Relaxed structures: CuHgSBr

Biaxial strain was applied to CuHgSBr in the (100) plane. Positive strain is tensile. The atoms and the rest of the lattice relaxed, so that the only stress is the imposed one.

CuHgSBr (Pmma), relaxed in PBE (GPAW):
{"group": "Pmma", "cell": {"a": 10.128, "b": 4.133, "c": 9.635}, "sites": [["Br", "2e", 0.25, 0, 0.0275], ["Br", "2e", 0.25, 0, 0.4393], ["Cu", "4i", 0.0787, 0, 0.2126], ["Hg", "2d", 0, 0.5, 0.5], ["Hg", "2f", 0.25, 0.5, 0.7841], ["S", "4j", 0.01, 0.5, 0.7529]]}

CuHgSBr (Pmma), relaxed in LDA (SIESTA):
{"group": "Pmma", "cell": {"a": 9.294, "b": 4.027, "c": 9.511}, "sites": [["Br", "2e", 0.25, 0, 0.0086], ["Br", "2e", 0.25, 0, 0.4654], ["Cu", "4i", 0.1046, 0, 0.2212], ["Hg", "2d", 0, 0.5, 0.5], ["Hg", "2f", 0.25, 0.5, 0.7899], ["S", "4j", 0.0066, 0.5, 0.2469]]}

CuHgSBr (Pmma), +1% biaxial strain in the (100) plane, relaxed in PBE (GPAW):
{"group": "Pmma", "cell": {"a": 9.996, "b": 4.175, "c": 9.731}, "sites": [["Br", "2e", 0.25, 0, 0.0262], ["Br", "2e", 0.25, 0, 0.4413], ["Cu", "4i", 0.08, 0, 0.2133], ["Hg", "2d", 0, 0.5, 0.5], ["Hg", "2f", 0.25, 0.5, 0.7843], ["S", "4j", 0.0073, 0.5, 0.7513]]}

CuHgSBr (Pmma), +1% biaxial strain in the (100) plane, relaxed in LDA (SIESTA):
{"group": "Pmma", "cell": {"a": 9.161, "b": 4.068, "c": 9.606}, "sites": [["Br", "2e", 0.25, 0, 0.0077], ["Br", "2e", 0.25, 0, 0.4668], ["Cu", "4i", 0.1042, 0, 0.2206], ["Hg", "2d", 0, 0.5, 0.5], ["Hg", "2f", 0.25, 0.5, 0.7917], ["S", "4j", 0.0095, 0.5, 0.2486]]}

CuHgSBr (Pmma), +2% biaxial strain in the (100) plane, relaxed in PBE (GPAW):
{"group": "Pmma", "cell": {"a": 9.858, "b": 4.216, "c": 9.828}, "sites": [["Br", "2e", 0.25, 0, 0.0249], ["Br", "2e", 0.25, 0, 0.4437], ["Cu", "4i", 0.0819, 0, 0.2141], ["Hg", "2d", 0, 0.5, 0.5], ["Hg", "2f", 0.25, 0.5, 0.7842], ["S", "4j", 0.0044, 0.5, 0.7497]]}

CuHgSBr (Pmma), +2% biaxial strain in the (100) plane, relaxed in LDA (SIESTA):
{"group": "Pmma", "cell": {"a": 9.013, "b": 4.108, "c": 9.701}, "sites": [["Br", "2e", 0.25, 0, 0.0064], ["Br", "2e", 0.25, 0, 0.4694], ["Cu", "4i", 0.1038, 0, 0.2198], ["Hg", "2d", 0, 0.5, 0.5], ["Hg", "2f", 0.25, 0.5, 0.7933], ["S", "4j", 0.0129, 0.5, 0.2503]]}

CuHgSBr (Pmma), +3% biaxial strain in the (100) plane, relaxed in PBE (GPAW):
{"group": "Pmma", "cell": {"a": 9.718, "b": 4.257, "c": 9.924}, "sites": [["Br", "2e", 0.25, 0, 0.0235], ["Br", "2e", 0.25, 0, 0.446], ["Cu", "4i", 0.0844, 0, 0.2154], ["Hg", "2d", 0, 0.5, 0.5], ["Hg", "2f", 0.25, 0.5, 0.7843], ["S", "4j", 0.0014, 0.5, 0.748]]}

CuHgSBr (Pmma), +3% biaxial strain in the (100) plane, relaxed in LDA (SIESTA) (doubtful: it relaxed to a cell whose proportions differ from the given one's by over 8%):
{"group": "Pmma", "cell": {"a": 8.857, "b": 4.148, "c": 9.796}, "sites": [["Br", "2e", 0.25, 0, 0.0046], ["Br", "2e", 0.25, 0, 0.4739], ["Cu", "4i", 0.1022, 0, 0.2178], ["Hg", "2d", 0, 0.5, 0.5], ["Hg", "2f", 0.25, 0.5, 0.794], ["S", "4j", 0.017, 0.5, 0.252]]}

CuHgSBr (Pmma), +3% biaxial strain in the (100) plane, other dimensions held, relaxed in PBE (GPAW):
{"group": "Pmma", "cell": {"a": 10.127, "b": 4.257, "c": 9.924}, "sites": [["Br", "2e", 0.25, 0, 0.0335], ["Br", "2e", 0.25, 0, 0.4347], ["Cu", "4i", 0.0792, 0, 0.2181], ["Hg", "2d", 0, 0.5, 0.5], ["Hg", "2f", 0.25, 0.5, 0.7828], ["S", "4j", 0.009, 0.5, 0.7476]]}

CuHgSBr (Pmma), +3% biaxial strain in the (100) plane, other dimensions held, relaxed in LDA (SIESTA):
{"group": "Pmma", "cell": {"a": 9.293, "b": 4.148, "c": 9.796}, "sites": [["Br", "2e", 0.25, 0, 0.0135], ["Br", "2e", 0.25, 0, 0.4594], ["Cu", "4i", 0.1018, 0, 0.2237], ["Hg", "2d", 0, 0.5, 0.5], ["Hg", "2f", 0.25, 0.5, 0.7959], ["S", "4j", 0.007, 0.5, 0.2516]]}
